Crystal record: ZrTiV2N2 (Pm)

ZrTiV2N2 was derived from ZrTiMo2N2 (Pm; itself made from Ti2N by substitution) by replacing Mo by V.

Our DFT code relaxed the cell in r2SCAN, with our DFT code's soft PAW datasets, plane waves to 500 eV, Gaussian smearing of 0.1 eV. A copy was also relaxed with PBEsol (our DFT code).

Computing times, on virtual CPUs of a shared AMD EPYC server
Method | k-points | One run
r2SCAN (our DFT code) | 7×13×8 | 79 s on 1 CPU
PBEsol (our DFT code) | 7×13×8 | 56 s on 1 CPU
rSCAN (Quantum ESPRESSO) | 7×13×8 | not given
r2SCAN-L (VASP) | 7×13×8 | not given
HSE06 (our DFT code) | 6×11×7 | 76 s on 4 CPUs
HISS (our DFT code) | 6×11×7 | 74 s on 4 CPUs
One run is the wall time to compute the 6-atom cell from scratch, at fixed geometry with those k-points, plus any analysis of its bands, orbitals and charges, which differs between methods.

The plasma energy is the unscreened one, from the bands' slopes on the Fermi surface, which was sampled on a fine grid of its own, and not on the k-mesh. It is not the plasmon's energy, which is shifted by transitions between bands. Among metals that have been measured, Drude fits to optical data mostly come within 10% of such values for simple and noble metals. They are up to about 40% lower for transition metals and their compounds, and lower still for strongly correlated ones. The mean over directions is a root mean square. The resistivity is only the part that phonons cause in a perfect, ordered crystal, by the Boltzmann equation with harmonic phonons and no thermal expansion. In tests, half of 74 compounds measured 1.1 to 2 times r2SCAN's value, or 1.2 to 2.1 times PBEsol's, in part from their defects. A quarter measured more, carbides often several times as much, and a few about a third less than was computed. The mean over directions is the inverse of the mean conductivity, and is near a polycrystal's value.

Method | Formation energy (eV/atom) | Volume per atom (Å³) | Resistivity from phonons at 300 K (mean over directions), in μΩ cm | Drude plasma energy (mean over directions), in eV
r2SCAN | −1.156 | 12.13 | 66.1 | 2.58
PBEsol | −1.177 | 11.89 | 62.2 | 2.62

It has no band gap in r2SCAN, and the states at the Fermi level are mainly V d and Ti d. It has none in HSE06 or HISS either.

At 0 K, r2SCAN finds no imaginary vibration in a supercell of 144 atoms.

The crystal is monoclinic (Pm). Its primitive cell in JSON:
{"lattice_angstrom": [[5.191, 0.0, -0.089], [0.0, 2.9511, 0.0], [-0.1108, 0.0, 4.7538]], "species": ["N", "N", "Ti", "Zr", "V", "V"], "fractional": [[0.5206, 0.5, 0.4924], [0.9771, 0.0, 0.0188], [0.3468, 0.0, 0.2499], [0.1603, 0.5, 0.747], [0.8341, 0.5, 0.2462], [0.6611, 0.0, 0.7456]]}